Relaxed structures: Pt3Al

In Pt3Al, one Al atom in 8 was replaced by Ge, Cd or Pb. All runs used one cell of 32 atoms, in which the atoms and the lattice relaxed.

Pt3Al (Pm-3m), relaxed in SOGGA (VASP):
{"group": "Pm-3m", "cell": {"a": 3.859}, "sites": [["Al", "1a", 0, 0, 0], ["Pt", "3c", 0, 0.5, 0.5]]}

Pt3Al (Pm-3m), relaxed in HSEsol (our DFT code):
{"group": "Pm-3m", "cell": {"a": 3.852}, "sites": [["Al", "1a", 0, 0, 0], ["Pt", "3c", 0, 0.5, 0.5]]}

Ge substituting for Al in Pt3Al (Pm-3m), 1 in 8, relaxed in r2SCAN (our DFT code):
{"group": "Pm-3m", "cell": {"a": 7.788}, "sites": [["Al", "1b", 0.5, 0.5, 0.5], ["Al", "3c", 0, 0.5, 0.5], ["Al", "3d", 0, 0, 0.5], ["Ge", "1a", 0, 0, 0], ["Pt", "12i", 0, 0.2519, 0.2519], ["Pt", "12j", 0.2504, 0.2504, 0.5]]}

Ge substituting for Al in Pt3Al (Pm-3m), 1 in 8, relaxed in PBEsol (our DFT code):
{"group": "Pm-3m", "cell": {"a": 7.756}, "sites": [["Al", "1b", 0.5, 0.5, 0.5], ["Al", "3c", 0, 0.5, 0.5], ["Al", "3d", 0, 0, 0.5], ["Ge", "1a", 0, 0, 0], ["Pt", "12i", 0, 0.2517, 0.2517], ["Pt", "12j", 0.2504, 0.2504, 0.5]]}

Ge substituting for Al in Pt3Al (Pm-3m), 1 in 8, relaxed in SOGGA (VASP):
{"group": "Pm-3m", "cell": {"a": 7.725}, "sites": [["Al", "1b", 0.5, 0.5, 0.5], ["Al", "3c", 0, 0.5, 0.5], ["Al", "3d", 0, 0, 0.5], ["Ge", "1a", 0, 0, 0], ["Pt", "12i", 0, 0.2515, 0.2515], ["Pt", "12j", 0.2503, 0.2503, 0.5]]}

Ge substituting for Al in Pt3Al (Pm-3m), 1 in 8, relaxed in HSE06 (our DFT code):
{"group": "Pm-3m", "cell": {"a": 7.766}, "sites": [["Al", "1b", 0.5, 0.5, 0.5], ["Al", "3c", 0, 0.5, 0.5], ["Al", "3d", 0, 0, 0.5], ["Ge", "1a", 0, 0, 0], ["Pt", "12i", 0, 0.2517, 0.2517], ["Pt", "12j", 0.2504, 0.2504, 0.5]]}

Ge substituting for Al in Pt3Al (Pm-3m), 1 in 8, relaxed in optB88-vdW (CP2K):
{"group": "Pm-3m", "cell": {"a": 7.876}, "sites": [["Al", "1b", 0.5, 0.5, 0.5], ["Al", "3c", 0, 0.5, 0.5], ["Al", "3d", 0, 0, 0.5], ["Ge", "1a", 0, 0, 0], ["Pt", "12i", 0, 0.2528, 0.2528], ["Pt", "12j", 0.2507, 0.2507, 0.5]]}

Cd substituting for Al in Pt3Al (Pm-3m), 1 in 8, relaxed in r2SCAN (our DFT code):
{"group": "Pm-3m", "cell": {"a": 7.808}, "sites": [["Al", "1b", 0.5, 0.5, 0.5], ["Al", "3c", 0, 0.5, 0.5], ["Al", "3d", 0, 0, 0.5], ["Cd", "1a", 0, 0, 0], ["Pt", "12i", 0, 0.2552, 0.2552], ["Pt", "12j", 0.2515, 0.2515, 0.5]]}

Cd substituting for Al in Pt3Al (Pm-3m), 1 in 8, relaxed in PBEsol (our DFT code):
{"group": "Pm-3m", "cell": {"a": 7.775}, "sites": [["Al", "1b", 0.5, 0.5, 0.5], ["Al", "3c", 0, 0.5, 0.5], ["Al", "3d", 0, 0, 0.5], ["Cd", "1a", 0, 0, 0], ["Pt", "12i", 0, 0.2547, 0.2547], ["Pt", "12j", 0.2514, 0.2514, 0.5]]}

Cd substituting for Al in Pt3Al (Pm-3m), 1 in 8, relaxed in SOGGA (VASP):
{"group": "Pm-3m", "cell": {"a": 7.746}, "sites": [["Al", "1b", 0.5, 0.5, 0.5], ["Al", "3c", 0, 0.5, 0.5], ["Al", "3d", 0, 0, 0.5], ["Cd", "1a", 0, 0, 0], ["Pt", "12i", 0, 0.2547, 0.2547], ["Pt", "12j", 0.2514, 0.2514, 0.5]]}

Cd substituting for Al in Pt3Al (Pm-3m), 1 in 8, relaxed in HSE06 (our DFT code):
{"group": "Pm-3m", "cell": {"a": 7.788}, "sites": [["Al", "1b", 0.5, 0.5, 0.5], ["Al", "3c", 0, 0.5, 0.5], ["Al", "3d", 0, 0, 0.5], ["Cd", "1a", 0, 0, 0], ["Pt", "12i", 0, 0.2552, 0.2552], ["Pt", "12j", 0.2516, 0.2516, 0.5]]}

Cd substituting for Al in Pt3Al (Pm-3m), 1 in 8, relaxed in optB88-vdW (CP2K):
{"group": "Pm-3m", "cell": {"a": 7.894}, "sites": [["Al", "1b", 0.5, 0.5, 0.5], ["Al", "3c", 0, 0.5, 0.5], ["Al", "3d", 0, 0, 0.5], ["Cd", "1a", 0, 0, 0], ["Pt", "12i", 0, 0.2555, 0.2555], ["Pt", "12j", 0.2517, 0.2517, 0.5]]}

Pb substituting for Al in Pt3Al (Pm-3m), 1 in 8, relaxed in r2SCAN (our DFT code):
{"group": "Pm-3m", "cell": {"a": 7.833}, "sites": [["Al", "1b", 0.5, 0.5, 0.5], ["Al", "3c", 0, 0.5, 0.5], ["Al", "3d", 0, 0, 0.5], ["Pb", "1a", 0, 0, 0], ["Pt", "12i", 0, 0.2578, 0.2578], ["Pt", "12j", 0.2523, 0.2523, 0.5]]}

Pb substituting for Al in Pt3Al (Pm-3m), 1 in 8, relaxed in PBEsol (our DFT code):
{"group": "Pm-3m", "cell": {"a": 7.8}, "sites": [["Al", "1b", 0.5, 0.5, 0.5], ["Al", "3c", 0, 0.5, 0.5], ["Al", "3d", 0, 0, 0.5], ["Pb", "1a", 0, 0, 0], ["Pt", "12i", 0, 0.2574, 0.2574], ["Pt", "12j", 0.2521, 0.2521, 0.5]]}

Pb substituting for Al in Pt3Al (Pm-3m), 1 in 8, relaxed in SOGGA (VASP):
{"group": "Pm-3m", "cell": {"a": 7.768}, "sites": [["Al", "1b", 0.5, 0.5, 0.5], ["Al", "3c", 0, 0.5, 0.5], ["Al", "3d", 0, 0, 0.5], ["Pb", "1a", 0, 0, 0], ["Pt", "12i", 0, 0.257, 0.257], ["Pt", "12j", 0.252, 0.252, 0.5]]}

Pb substituting for Al in Pt3Al (Pm-3m), 1 in 8, relaxed in HSEsol (our DFT code):
{"group": "Pm-3m", "cell": {"a": 7.757}, "sites": [["Al", "1b", 0.5, 0.5, 0.5], ["Al", "3c", 0, 0.5, 0.5], ["Al", "3d", 0, 0, 0.5], ["Pb", "1a", 0, 0, 0], ["Pt", "12i", 0, 0.2571, 0.2571], ["Pt", "12j", 0.2521, 0.2521, 0.5]]}

Pb substituting for Al in Pt3Al (Pm-3m), 1 in 8, relaxed in HSE06 (our DFT code):
{"group": "Pm-3m", "cell": {"a": 7.811}, "sites": [["Al", "1b", 0.5, 0.5, 0.5], ["Al", "3c", 0, 0.5, 0.5], ["Al", "3d", 0, 0, 0.5], ["Pb", "1a", 0, 0, 0], ["Pt", "12i", 0, 0.2575, 0.2575], ["Pt", "12j", 0.2522, 0.2522, 0.5]]}

Pb substituting for Al in Pt3Al (Pm-3m), 1 in 8, relaxed in optB88-vdW (CP2K):
{"group": "Pm-3m", "cell": {"a": 7.925}, "sites": [["Al", "1b", 0.5, 0.5, 0.5], ["Al", "3c", 0, 0.5, 0.5], ["Al", "3d", 0, 0, 0.5], ["Pb", "1a", 0, 0, 0], ["Pt", "12i", 0, 0.259, 0.259], ["Pt", "12j", 0.2526, 0.2526, 0.5]]}
